Relaxed structures: Ti6Co7Al16

One point defect at a time was put into Ti6Co7Al16: Co-on-Ti antisite; Co vacancy (site 1 of 2). The perfect cell has 29 atoms. Its lattice was held, and the atoms relaxed.

Ti6Co7Al16 (Fm-3m), relaxed in r2SCAN (our DFT code):
{"group": "Fm-3m", "cell": {"a": 11.683}, "sites": [["Al", "32f", 0.1186, 0.1186, 0.1186], ["Al", "32f", 0.1614, 0.1614, 0.3386], ["Co", "4a", 0, 0, 0], ["Co", "24d", 0, 0.25, 0.25], ["Ti", "24e", 0, 0, 0.3115]]}

Ti6Co7Al16 (Fm-3m), relaxed in N12 (VASP):
{"group": "Fm-3m", "cell": {"a": 11.68}, "sites": [["Al", "32f", 0.119, 0.119, 0.119], ["Al", "32f", 0.1603, 0.1603, 0.3397], ["Co", "4a", 0, 0, 0], ["Co", "24d", 0, 0.25, 0.25], ["Ti", "24e", 0, 0, 0.3181]]}

A neutral Co-on-Ti antisite in Ti6Co7Al16 (Fm-3m), 29-atom cell, relaxed in r2SCAN (our DFT code):
{"group": "I4mm", "cell": {"a": 8.261, "c": 11.683}, "sites": [["Al", "8d", 0, 0.2318, 0.1144], ["Al", "8d", 0, 0.2481, 0.8705], ["Al", "8d", 0, 0.2619, 0.338], ["Al", "8d", 0, 0.3266, 0.6519], ["Co", "2a", 0, 0, 0.4881], ["Co", "2a", 0, 0, 0.9848], ["Co", "4b", 0, 0.5, 0.4894], ["Co", "8c", 0.245, 0.245, 0.7377], ["Ti", "2a", 0, 0, 0.6915], ["Ti", "8c", 0.2135, 0.2135, 0.5017]]}

A neutral Co-on-Ti antisite in Ti6Co7Al16 (Fm-3m), 29-atom cell, relaxed in PBEsol (our DFT code):
{"group": "I4mm", "cell": {"a": 8.246, "c": 11.662}, "sites": [["Al", "8d", 0, 0.2315, 0.1144], ["Al", "8d", 0, 0.2479, 0.8705], ["Al", "8d", 0, 0.2621, 0.3387], ["Al", "8d", 0, 0.3263, 0.6516], ["Co", "2a", 0, 0, 0.4874], ["Co", "2a", 0, 0, 0.9847], ["Co", "4b", 0, 0.5, 0.4889], ["Co", "8c", 0.245, 0.245, 0.7378], ["Ti", "2a", 0, 0, 0.6896], ["Ti", "8c", 0.2133, 0.2133, 0.5021]]}

A neutral Co-on-Ti antisite in Ti6Co7Al16 (Fm-3m), 29-atom cell, relaxed in N12 (VASP):
{"group": "I4mm", "cell": {"a": 8.259, "c": 11.68}, "sites": [["Al", "8d", 0, 0.2298, 0.1132], ["Al", "8d", 0, 0.2506, 0.8706], ["Al", "8d", 0, 0.2568, 0.338], ["Al", "8d", 0, 0.3274, 0.6526], ["Co", "2a", 0, 0, 0.4862], ["Co", "2a", 0, 0, 0.9812], ["Co", "4b", 0, 0.5, 0.4907], ["Co", "8c", 0.2445, 0.2445, 0.7393], ["Ti", "2a", 0, 0, 0.687], ["Ti", "8c", 0.2143, 0.2143, 0.5024]]}

A neutral Co vacancy (site 1 of 2) in Ti6Co7Al16 (Fm-3m), 29-atom cell, relaxed in r2SCAN (our DFT code):
{"group": "Fm-3m", "cell": {"a": 11.683}, "sites": [["Al", "32f", 0.1187, 0.1187, 0.1187], ["Al", "32f", 0.1615, 0.1615, 0.3385], ["Co", "24d", 0, 0.25, 0.25], ["Ti", "24e", 0, 0, 0.3171]]}

A neutral Co vacancy (site 1 of 2) in Ti6Co7Al16 (Fm-3m), 29-atom cell, relaxed in PBEsol (our DFT code):
{"group": "Fm-3m", "cell": {"a": 11.662}, "sites": [["Al", "32f", 0.1185, 0.1185, 0.1185], ["Al", "32f", 0.1607, 0.1607, 0.3393], ["Co", "24d", 0, 0.25, 0.25], ["Ti", "24e", 0, 0, 0.3176]]}

A neutral Co vacancy (site 1 of 2) in Ti6Co7Al16 (Fm-3m), 29-atom cell, relaxed in N12 (VASP):
{"group": "Fm-3m", "cell": {"a": 11.68}, "sites": [["Al", "32f", 0.1186, 0.1186, 0.1186], ["Al", "32f", 0.1608, 0.1608, 0.3392], ["Co", "24d", 0, 0.25, 0.25], ["Ti", "24e", 0, 0, 0.3216]]}
